Relaxed structures: In7AlSb8

One point defect at a time was put into In7AlSb8: Sb vacancy (site 3 of 8); Sb vacancy (site 4 of 8). The perfect cell has 32 atoms. Its lattice was held, and the atoms relaxed.

In7AlSb8 (P1), relaxed in r2SCAN:
32
Lattice="0 -9.222 0 10.0055 -2.3055 -0.006 0.5195 2.3055 11.9395" pbc="T T T"
Sb 4.705 -6.916 1.115
Sb 4.705 -2.305 1.115
In 6.307 -9.221 1.495
In 6.307 -4.61 1.495
Sb 1.03 -4.612 2.6
Sb 1.03 -0.001 2.6
In 2.605 -6.917 3.017
In 2.605 -2.306 3.017
Sb 7.343 -9.221 4.138
Sb 7.343 -4.61 4.138
In 8.954 -6.915 4.519
In 8.954 -2.304 4.519
Sb 3.587 -6.916 5.677
Sb 3.587 -2.305 5.677
In 5.205 -4.61 5.998
In 5.205 0.001 5.998
Sb 10.162 -6.919 7.107
Sb 10.162 -2.308 7.107
Al 1.58 -6.918 7.458
Al 1.58 -2.307 7.458
Sb 6.362 -4.612 8.572
Sb 6.362 -0.001 8.572
In 7.964 -6.917 8.917
In 7.964 -2.306 8.917
Sb 2.601 -6.916 9.947
Sb 2.601 -2.305 9.947
In 4.198 -4.61 10.403
In 4.198 0.001 10.403
Sb 8.947 -6.918 11.563
Sb 8.947 -2.307 11.563
In 0.537 -6.917 11.899
In 0.537 -2.306 11.899

In7AlSb8 (P1), relaxed in PBEsol:
32
Lattice="0 -9.1854 0 9.9431 -2.2963 -0.0093 0.5123 2.2963 11.8756" pbc="T T T"
Sb 4.677 -6.889 1.108
Sb 4.677 -2.296 1.108
In 6.267 -9.184 1.484
In 6.267 -4.592 1.484
Sb 1.022 -4.593 2.588
Sb 1.022 -0.001 2.588
In 2.589 -6.889 2.999
In 2.589 -2.296 2.999
Sb 7.297 -9.184 4.113
Sb 7.297 -4.591 4.113
In 8.895 -6.887 4.491
In 8.895 -2.294 4.491
Sb 3.566 -6.888 5.645
Sb 3.566 -2.296 5.645
In 5.171 -4.591 5.962
In 5.171 0.002 5.962
Sb 10.094 -6.892 7.065
Sb 10.094 -2.299 7.065
Al 1.563 -6.891 7.416
Al 1.563 -2.299 7.416
Sb 6.319 -4.594 8.526
Sb 6.319 -0.001 8.526
In 7.911 -6.889 8.864
In 7.911 -2.297 8.864
Sb 2.584 -6.888 9.896
Sb 2.584 -2.296 9.896
In 4.169 -4.591 10.346
In 4.169 0.002 10.346
Sb 8.888 -6.891 11.5
Sb 8.888 -2.298 11.5
In 0.531 -6.89 11.834
In 0.531 -2.297 11.834

In7AlSb8 (P1), relaxed in r2SCAN+D4:
32
Lattice="0 -9.1876 0 9.9692 -2.2969 -0.0056 0.518 2.2969 11.8951" pbc="T T T"
Sb 4.688 -6.89 1.111
Sb 4.688 -2.296 1.111
In 6.285 -9.187 1.49
In 6.285 -4.593 1.49
Sb 1.025 -4.594 2.59
Sb 1.025 0 2.59
In 2.596 -6.891 3.007
In 2.596 -2.297 3.007
Sb 7.317 -9.187 4.124
Sb 7.317 -4.593 4.124
In 8.922 -6.89 4.504
In 8.922 -2.296 4.504
Sb 3.573 -6.89 5.657
Sb 3.573 -2.297 5.657
In 5.186 -4.593 5.976
In 5.186 0.001 5.976
Sb 10.126 -6.892 7.08
Sb 10.126 -2.298 7.08
Al 1.573 -6.892 7.43
Al 1.573 -2.298 7.43
Sb 6.339 -4.595 8.54
Sb 6.339 -0.001 8.54
In 7.936 -6.891 8.882
In 7.936 -2.297 8.882
Sb 2.592 -6.891 9.909
Sb 2.592 -2.297 9.909
In 4.184 -4.593 10.365
In 4.184 0.001 10.365
Sb 8.915 -6.892 11.52
Sb 8.915 -2.298 11.52
In 0.537 -6.891 11.854
In 0.537 -2.297 11.854

A neutral Sb vacancy (site 3 of 8) in In7AlSb8 (P1), 32-atom cell, relaxed in r2SCAN:
31
Lattice="0 -9.222 0 10.0055 -2.3055 -0.006 0.5195 2.3055 11.9395" pbc="T T T"
In 0.031 -4.601 0.042
Sb 4.539 -6.969 1.3
Sb 4.488 -2.241 1.272
In 6.236 -9.245 1.606
In 6.122 -4.583 1.65
Sb 1.05 -4.604 2.667
In 2.219 -7.194 3.133
In 2.177 -1.988 3.123
Sb 7.533 -9.383 4.138
Sb 7.546 -4.449 4.114
In 9.678 -2.282 4.166
In 8.894 -6.924 4.471
Sb 3.688 -6.937 5.62
Sb 3.587 -2.287 5.641
In 5.288 -4.559 5.885
In 5.308 -0.057 5.982
Sb 10.262 -2.303 7.039
Sb 10.2 -6.919 7.065
Al 1.674 -6.907 7.431
Al 1.64 -2.313 7.485
Sb 6.349 -4.621 8.548
Sb 6.383 -0.002 8.601
In 7.997 -2.321 8.825
In 8.007 -6.91 8.889
Sb 2.677 -6.91 9.946
Sb 2.596 -2.313 9.999
In 4.25 -4.578 10.509
In 4.227 -0.032 10.482
In 10.314 -9.258 11.461
Sb 8.873 -6.871 11.617
Sb 8.797 -2.381 11.595

A neutral Sb vacancy (site 3 of 8) in In7AlSb8 (P1), 32-atom cell, relaxed in PBEsol:
31
Lattice="0 -9.1854 0 9.9431 -2.2963 -0.0093 0.5123 2.2963 11.8756" pbc="T T T"
In 0.03 -4.586 0.055
Sb 4.496 -6.939 1.313
Sb 4.444 -2.228 1.274
In 6.189 -9.207 1.593
In 6.072 -4.561 1.645
Sb 1.073 -4.582 2.658
In 2.177 -7.199 3.122
In 2.138 -1.936 3.098
Sb 7.491 -9.349 4.111
Sb 7.516 -4.422 4.086
In 9.62 -2.262 4.134
In 8.845 -6.896 4.429
Sb 3.673 -6.913 5.578
Sb 3.564 -2.275 5.592
In 5.256 -4.538 5.837
In 5.279 -0.06 5.951
Sb 10.133 -6.892 7.012
Sb 10.199 -2.293 6.991
Al 1.663 -6.876 7.388
Al 1.629 -2.307 7.441
Sb 6.302 -4.607 8.494
Sb 6.346 -0.004 8.558
In 7.962 -6.884 8.84
In 7.946 -2.317 8.772
Sb 2.664 -6.881 9.896
Sb 2.574 -2.306 9.951
In 4.196 -0.034 10.426
In 4.224 -4.559 10.463
In 10.248 -0.046 11.412
Sb 8.726 -2.382 11.533
Sb 8.813 -6.846 11.557

A neutral Sb vacancy (site 3 of 8) in In7AlSb8 (P1), 32-atom cell, relaxed in r2SCAN+D4:
31
Lattice="0 -9.1876 0 9.9692 -2.2969 -0.0056 0.518 2.2969 11.8951" pbc="T T T"
In 0.031 -4.583 0.047
Sb 4.515 -6.944 1.302
Sb 4.464 -2.231 1.271
In 6.211 -9.21 1.602
In 6.093 -4.566 1.649
Sb 1.056 -4.586 2.661
In 2.198 -7.182 3.121
In 2.158 -1.964 3.105
Sb 7.511 -9.353 4.123
Sb 7.527 -4.425 4.098
In 9.656 -2.269 4.137
In 8.863 -6.897 4.453
Sb 3.677 -6.912 5.594
Sb 3.572 -2.276 5.611
In 5.27 -4.54 5.858
In 5.292 -0.057 5.96
Sb 10.164 -6.894 7.037
Sb 10.226 -2.293 7.005
Al 1.67 -6.881 7.403
Al 1.634 -2.304 7.454
Sb 6.325 -4.604 8.515
Sb 6.361 -0.002 8.571
In 7.972 -2.313 8.788
In 7.982 -6.884 8.859
Sb 2.668 -6.885 9.913
Sb 2.584 -2.305 9.961
In 4.212 -0.034 10.443
In 4.236 -4.561 10.472
In 10.282 -9.229 11.439
Sb 8.843 -6.848 11.58
Sb 8.759 -2.374 11.555

A neutral Sb vacancy (site 4 of 8) in In7AlSb8 (P1), 32-atom cell, relaxed in r2SCAN:
31
Lattice="0 -9.222 0 10.0055 -2.3055 -0.006 0.5195 2.3055 11.9395" pbc="T T T"
In 0.013 -0.055 0.072
Sb 4.677 -2.312 1.111
Sb 4.711 -6.935 1.165
In 6.354 -4.602 1.339
In 6.325 -9.254 1.498
Sb 0.993 -4.62 2.568
Sb 0.867 -0.015 2.827
In 2.545 -6.95 3.05
In 2.535 -2.297 3.009
Sb 7.251 -4.657 4.101
Sb 7.282 -9.247 4.189
In 8.897 -6.934 4.467
In 8.795 -2.366 4.937
Sb 3.64 -2.324 5.637
Sb 3.34 -6.965 5.805
In 5.146 -9.135 6.068
In 5.169 -4.737 6.08
Sb 10.014 -6.947 7.122
Al 1.878 -2.816 7.517
Al 1.324 -6.957 7.661
In 8.701 -1.912 8.171
Sb 6.546 -4.272 8.527
Sb 6.481 0.011 8.543
In 7.813 -6.753 8.956
Sb 2.636 -6.904 10.02
Sb 2.616 -2.313 9.994
In 4.35 -4.589 10.363
In 4.275 -0.007 10.352
Sb 8.926 -2.267 11.221
Sb 8.958 -6.941 11.557
In 10.449 -4.565 11.87

A neutral Sb vacancy (site 4 of 8) in In7AlSb8 (P1), 32-atom cell, relaxed in PBEsol:
31
Lattice="0 -9.1854 0 9.9431 -2.2963 -0.0093 0.5123 2.2963 11.8756" pbc="T T T"
In 0.015 -0.074 0.076
Sb 4.645 -2.317 1.098
Sb 4.662 -6.918 1.157
In 6.32 -4.603 1.327
In 6.288 -9.226 1.487
Sb 0.974 -4.597 2.557
Sb 0.823 -0.011 2.829
In 2.517 -6.925 3.047
In 2.514 -2.274 2.985
Sb 7.194 -4.63 4.076
Sb 7.241 -9.245 4.16
In 8.814 -6.916 4.436
In 8.758 -2.386 4.985
Sb 3.628 -2.311 5.595
Sb 3.298 -6.938 5.795
In 5.117 -9.089 6.027
In 5.134 -4.721 6.062
Sb 9.933 -6.935 7.075
Al 1.848 -2.796 7.457
Al 1.275 -6.964 7.646
In 8.756 -1.837 8.077
Sb 6.54 -4.197 8.491
Sb 6.466 -0.003 8.489
In 7.745 -6.707 8.899
Sb 2.591 -2.301 9.939
Sb 2.625 -6.866 9.98
In 4.339 -4.557 10.292
In 4.254 -0.007 10.283
Sb 8.838 -2.262 11.121
Sb 8.898 -6.921 11.481
In 10.373 -4.54 11.802

A neutral Sb vacancy (site 4 of 8) in In7AlSb8 (P1), 32-atom cell, relaxed in r2SCAN+D4:
31
Lattice="0 -9.1876 0 9.9692 -2.2969 -0.0056 0.518 2.2969 11.8951" pbc="T T T"
In 0.017 -0.059 0.075
Sb 4.659 -2.303 1.106
Sb 4.695 -6.911 1.161
In 6.332 -4.584 1.33
In 6.307 -9.223 1.492
Sb 0.988 -4.602 2.559
Sb 0.857 -0.014 2.825
In 2.537 -6.925 3.04
In 2.525 -2.286 2.997
Sb 7.221 -4.642 4.086
Sb 7.258 -9.222 4.175
In 8.862 -6.912 4.451
In 8.766 -2.366 4.939
Sb 3.625 -2.312 5.616
Sb 3.32 -6.94 5.79
In 5.128 -9.098 6.045
In 5.146 -4.721 6.061
Sb 9.974 -6.923 7.096
Al 1.861 -2.795 7.484
Al 1.305 -6.945 7.638
In 8.693 -1.899 8.13
Sb 6.53 -4.241 8.496
Sb 6.467 0.006 8.509
In 7.781 -6.722 8.922
Sb 2.631 -6.877 9.983
Sb 2.602 -2.299 9.954
In 4.336 -4.566 10.322
In 4.265 -0.007 10.31
Sb 8.892 -2.258 11.17
Sb 8.929 -6.918 11.511
In 10.409 -4.547 11.826
